Relaxed structures: HoAu2

Films of HoAu2 with (100) faces were cut to different thicknesses. Each has the bulk's composition, and bare surfaces. The in-plane lattice was held at the bulk's, and all atoms relaxed.

HoAu2 (I4/mmm), spin-polarized, relaxed in r2SCAN:
{"group": "I4/mmm", "cell": {"a": 3.731, "c": 8.997}, "sites": [["Au", "4e", 0, 0, 0.3348], ["Ho", "2a", 0, 0, 0]]}

The (100) surface of HoAu2 (I4/mmm), 3.7 Å film, spin-polarized, relaxed in PBEsol:
6
Lattice="8.9804 0 0 0 3.6906 0 0 0 14.8453" pbc="T T F"
Au 1.489 1.845 6.311
Au 7.491 1.845 6.311
Ho 4.49 1.845 6.947
Ho 0 0 7.898
Au 3.001 0 8.534
Au 5.98 0 8.534

The (100) surface of HoAu2 (I4/mmm), 3.7 Å film, spin-polarized, relaxed in r2SCAN:
6
Lattice="8.9959 0 0 0 3.7318 0 0 0 14.8453" pbc="T T F"
Au 1.614 1.866 6.107
Au 7.381 1.866 6.107
Ho 4.498 1.866 7.219
Ho 0 0 7.626
Au 2.883 0 8.738
Au 6.112 0 8.738
